Relaxed structures: La3Bi7

Films of La3Bi7 were cut with (010) or (100) faces. Each has the bulk's composition, and bare surfaces. The in-plane lattice was held at the bulk's, and all atoms relaxed.

La3Bi7 (Cmmm), relaxed in PBEsol:
{"group": "Cmmm", "cell": {"a": 4.845, "b": 26.191, "c": 4.814}, "sites": [["Bi", "2c", 0, 0.5, 0.5], ["Bi", "4i", 0, 0.4053, 0], ["Bi", "4j", 0, 0.0961, 0.5], ["Bi", "4j", 0, 0.2956, 0.5], ["La", "2a", 0, 0, 0], ["La", "4i", 0, 0.1845, 0]]}

The (010) surface of La3Bi7 (Cmmm), 13.1 Å film, relaxed in r2SCAN:
10
Lattice="4.8693 0 0 0 4.8955 0 0 0 23.7075" pbc="T T F"
Bi 2.435 0 6.481
La 0 2.448 7
Bi 0 0 9.307
Bi 2.435 2.448 9.317
Bi 2.435 0 11.854
La 0 2.448 11.854
Bi 0 0 14.4
Bi 2.435 2.448 14.391
La 0 2.448 16.708
Bi 2.435 0 17.227

The (010) surface of La3Bi7 (Cmmm), 13.1 Å film, relaxed in PBEsol:
10
Lattice="4.8138 0 0 0 4.8446 0 0 0 23.7075" pbc="T T F"
Bi 2.407 0 6.626
La 0 2.422 7.081
Bi 0 0 9.349
Bi 2.407 2.422 9.359
Bi 2.407 0 11.854
La 0 2.422 11.854
Bi 2.407 2.422 14.349
Bi 0 0 14.358
La 0 2.422 16.626
Bi 2.407 0 17.082

The (100) surface of La3Bi7 (Cmmm), 9.7 Å film, relaxed in r2SCAN:
40
Lattice="26.872 0 0 0 4.8693 0 0 0 20.2669" pbc="T T F"
Bi 0 2.435 5.987
Bi 2.444 0 6.054
Bi 24.428 0 6.054
Bi 11.077 2.435 6.307
Bi 15.795 2.435 6.307
Bi 6.377 2.435 6.688
Bi 20.495 2.435 6.688
La 8.894 0 6.899
La 13.436 0 6.867
La 17.978 0 6.899
Bi 2.449 2.435 8.327
Bi 24.423 2.435 8.327
La 0 0 8.571
La 4.92 0 8.582
La 21.952 0 8.582
Bi 8.053 2.435 9.221
Bi 13.436 2.435 9.186
Bi 18.819 2.435 9.221
Bi 11.044 0 9.335
Bi 15.828 0 9.335
Bi 2.392 0 10.932
Bi 24.48 0 10.932
Bi 5.383 2.435 11.046
Bi 21.489 2.435 11.046
Bi 0 2.435 11.08
La 8.516 0 11.685
La 13.436 0 11.696
La 18.356 0 11.685
Bi 10.987 2.435 11.94
Bi 15.885 2.435 11.94
La 0 0 13.4
La 4.542 0 13.367
La 22.33 0 13.367
Bi 7.059 2.435 13.579
Bi 19.813 2.435 13.579
Bi 2.359 2.435 13.96
Bi 24.513 2.435 13.96
Bi 10.992 0 14.213
Bi 15.88 0 14.213
Bi 13.436 2.435 14.28

The (100) surface of La3Bi7 (Cmmm), 9.7 Å film, relaxed in PBEsol:
40
Lattice="26.191 0 0 0 4.8138 0 0 0 20.2669" pbc="T T F"
Bi 0 2.407 6.141
Bi 2.425 0 6.183
Bi 23.766 0 6.183
Bi 10.75 2.407 6.4
Bi 15.441 2.407 6.4
Bi 6.065 2.407 6.695
Bi 20.126 2.407 6.695
La 8.545 0 6.879
La 13.095 0 6.893
La 17.646 0 6.879
Bi 2.43 2.407 8.453
Bi 23.761 2.407 8.453
La 0 0 8.676
La 4.833 0 8.699
La 21.358 0 8.699
Bi 7.859 2.407 9.16
Bi 13.095 2.407 9.155
Bi 18.332 2.407 9.16
Bi 10.704 0 9.252
Bi 15.487 0 9.252
Bi 2.391 0 11.015
Bi 23.8 0 11.015
Bi 0 2.407 11.112
Bi 5.236 2.407 11.106
Bi 20.955 2.407 11.106
La 8.263 0 11.568
La 13.095 0 11.591
La 17.928 0 11.568
Bi 10.666 2.407 11.814
Bi 15.525 2.407 11.814
La 0 0 13.374
La 4.551 0 13.388
La 21.64 0 13.388
Bi 7.031 2.407 13.572
Bi 19.16 2.407 13.572
Bi 2.346 2.407 13.867
Bi 23.845 2.407 13.867
Bi 10.671 0 14.083
Bi 15.52 0 14.083
Bi 13.095 2.407 14.126
